Relaxed structures: Zr2PdAl2

Films of Zr2PdAl2 with (100) faces were cut to different thicknesses. Each has the bulk's composition, and bare surfaces. Indices refer to the conventional cell of the ordered crystal (P4/mbm). The in-plane lattice was held at the bulk's, and all atoms relaxed.

Zr2PdAl2 (P4/mbm), relaxed in PBEsol:
{"group": "P4/mbm", "cell": {"a": 6.463, "c": 4.329}, "sites": [["Al", "4h", 0.1404, 0.3596, 0.5], ["Pd", "2b", 0, 0, 0.5], ["Zr", "4g", 0.168, 0.668, 0]]}

The (100) surface of Zr2PdAl2 (P4/mbm), 9.7 Å film, relaxed in r2SCAN:
15
Lattice="6.4915 0 0 0 4.3779 0 0 0 21.6384" pbc="T T F"
Al 1.226 2.189 6.573
Zr 4.918 0 6.792
Pd 3.428 2.189 7.652
Al 5.811 2.189 8.423
Zr 1.197 0 8.467
Zr 4.503 0 9.824
Al 2.338 2.189 9.879
Pd 0 2.189 10.819
Zr 1.989 0 11.814
Al 4.153 2.189 11.76
Zr 5.294 0 13.172
Al 0.68 2.189 13.216
Pd 3.063 2.189 13.986
Zr 1.573 0 14.846
Al 5.265 2.189 15.065

The (100) surface of Zr2PdAl2 (P4/mbm), 9.7 Å film, relaxed in PBEsol:
15
Lattice="6.4625 0 0 0 4.329 0 0 0 21.6384" pbc="T T F"
Al 1.18 2.164 6.572
Zr 4.885 0 6.825
Pd 3.393 2.164 7.66
Al 5.772 2.164 8.444
Zr 1.175 0 8.485
Zr 4.477 0 9.835
Al 2.328 2.164 9.887
Pd 0 2.164 10.819
Zr 1.985 0 11.804
Al 4.134 2.164 11.751
Zr 5.288 0 13.154
Al 0.691 2.164 13.195
Pd 3.07 2.164 13.978
Zr 1.578 0 14.813
Al 5.283 2.164 15.066

The (100) surface of Zr2PdAl2 (P4/mbm), 12.9 Å film, relaxed in r2SCAN:
20
Lattice="6.4915 0 0 0 4.3779 0 0 0 24.8714" pbc="T T F"
Al 1.207 2.189 6.54
Zr 4.885 0 6.766
Pd 3.4 2.189 7.637
Zr 1.176 0 8.416
Al 5.793 2.189 8.402
Zr 4.462 0 9.781
Al 2.254 2.189 9.859
Pd 6.417 2.189 10.809
Al 4.067 2.189 11.738
Zr 2.043 0 11.82
Zr 5.289 0 13.051
Al 0.821 2.189 13.134
Pd 3.171 2.189 14.062
Al 5.5 2.189 15.012
Zr 1.216 0 15.09
Zr 4.422 0 16.455
Al 2.547 2.189 16.47
Pd 0.154 2.189 17.234
Zr 1.639 0 18.105
Al 4.452 2.189 18.331

The (100) surface of Zr2PdAl2 (P4/mbm), 12.9 Å film, relaxed in PBEsol:
20
Lattice="6.4625 0 0 0 4.329 0 0 0 24.8714" pbc="T T F"
Al 1.178 2.164 6.543
Zr 4.867 0 6.802
Pd 3.379 2.164 7.651
Zr 1.171 0 8.434
Al 5.768 2.164 8.428
Zr 4.445 0 9.796
Al 2.251 2.164 9.872
Pd 6.394 2.164 10.821
Al 4.053 2.164 11.737
Zr 2.037 0 11.819
Zr 5.269 0 13.052
Al 0.822 2.164 13.135
Pd 3.163 2.164 14.05
Al 5.482 2.164 14.999
Zr 1.214 0 15.075
Zr 4.402 0 16.438
Al 2.537 2.164 16.443
Pd 0.148 2.164 17.221
Zr 1.636 0 18.07
Al 4.409 2.164 18.329

The (100) surface of Zr2PdAl2 (P4/mbm), 16.2 Å film, relaxed in r2SCAN:
25
Lattice="6.4915 0 0 0 4.3779 0 0 0 28.1044" pbc="T T F"
Al 1.255 2.189 6.517
Zr 4.943 0 6.744
Pd 3.454 2.189 7.615
Zr 1.228 0 8.388
Al 5.847 2.189 8.385
Zr 4.511 0 9.754
Al 2.294 2.189 9.836
Pd 6.464 2.189 10.797
Al 4.105 2.189 11.713
Zr 2.098 0 11.799
Zr 5.349 0 12.993
Al 0.904 2.189 13.121
Pd 3.246 2.189 14.052
Al 5.588 2.189 14.984
Zr 1.143 0 15.111
Zr 4.394 0 16.306
Al 2.387 2.189 16.391
Pd 0.027 2.189 17.308
Al 4.197 2.189 18.269
Zr 1.98 0 18.35
Zr 5.264 0 19.716
Al 0.644 2.189 19.72
Pd 3.038 2.189 20.489
Zr 1.548 0 21.36
Al 5.237 2.189 21.588

The (100) surface of Zr2PdAl2 (P4/mbm), 16.2 Å film, relaxed in PBEsol:
25
Lattice="6.4625 0 0 0 4.329 0 0 0 28.1044" pbc="T T F"
Al 1.214 2.164 6.526
Zr 4.917 0 6.788
Pd 3.42 2.164 7.636
Zr 1.212 0 8.414
Al 5.812 2.164 8.42
Zr 4.485 0 9.778
Al 2.283 2.164 9.856
Pd 6.432 2.164 10.816
Al 4.081 2.164 11.722
Zr 2.082 0 11.802
Zr 5.326 0 12.998
Al 0.899 2.164 13.128
Pd 3.231 2.164 14.052
Al 5.564 2.164 14.977
Zr 1.136 0 15.106
Zr 4.38 0 16.303
Al 2.382 2.164 16.382
Pd 0.031 2.164 17.288
Al 4.18 2.164 18.249
Zr 1.977 0 18.326
Zr 5.251 0 19.691
Al 0.651 2.164 19.685
Pd 3.043 2.164 20.469
Zr 1.545 0 21.316
Al 5.249 2.164 21.578

The (100) surface of Zr2PdAl2 (P4/mbm), 19.4 Å film, relaxed in r2SCAN:
30
Lattice="6.4915 0 0 0 4.3779 0 0 0 31.3374" pbc="T T F"
Al 1.221 2.189 6.494
Zr 4.911 0 6.726
Pd 3.418 2.189 7.595
Zr 1.196 0 8.364
Al 5.814 2.189 8.366
Zr 4.478 0 9.736
Al 2.259 2.189 9.814
Pd 6.429 2.189 10.778
Al 4.065 2.189 11.697
Zr 2.062 0 11.774
Zr 5.315 0 12.971
Al 0.879 2.189 13.1
Pd 3.215 2.189 14.04
Al 5.565 2.189 14.961
Zr 1.104 0 15.088
Zr 4.35 0 16.249
Al 2.32 2.189 16.376
Pd 6.461 2.189 17.297
Al 4.125 2.189 18.237
Zr 2.069 0 18.367
Zr 5.307 0 19.564
Al 0.819 2.189 19.64
Pd 3.183 2.189 20.559
Al 5.505 2.189 21.523
Zr 1.232 0 21.601
Zr 4.442 0 22.973
Al 2.568 2.189 22.972
Pd 0.172 2.189 23.743
Zr 1.665 0 24.612
Al 4.467 2.189 24.843

The (100) surface of Zr2PdAl2 (P4/mbm), 19.4 Å film, relaxed in PBEsol:
30
Lattice="6.4625 0 0 0 4.329 0 0 0 31.3374" pbc="T T F"
Al 1.186 2.164 6.511
Zr 4.894 0 6.776
Pd 3.394 2.164 7.621
Zr 1.187 0 8.397
Al 5.786 2.164 8.408
Zr 4.457 0 9.766
Al 2.254 2.164 9.841
Pd 6.403 2.164 10.805
Al 4.048 2.164 11.712
Zr 2.053 0 11.784
Zr 5.296 0 12.983
Al 0.881 2.164 13.114
Pd 3.208 2.164 14.047
Al 5.548 2.164 14.963
Zr 1.105 0 15.088
Zr 4.337 0 16.249
Al 2.317 2.164 16.374
Pd 6.439 2.164 17.29
Al 4.112 2.164 18.223
Zr 2.065 0 18.355
Zr 5.284 0 19.554
Al 0.817 2.164 19.625
Pd 3.172 2.164 20.532
Al 5.485 2.164 21.496
Zr 1.226 0 21.571
Zr 4.418 0 22.941
Al 2.555 2.164 22.929
Pd 0.163 2.164 23.716
Zr 1.663 0 24.562
Al 4.417 2.164 24.826
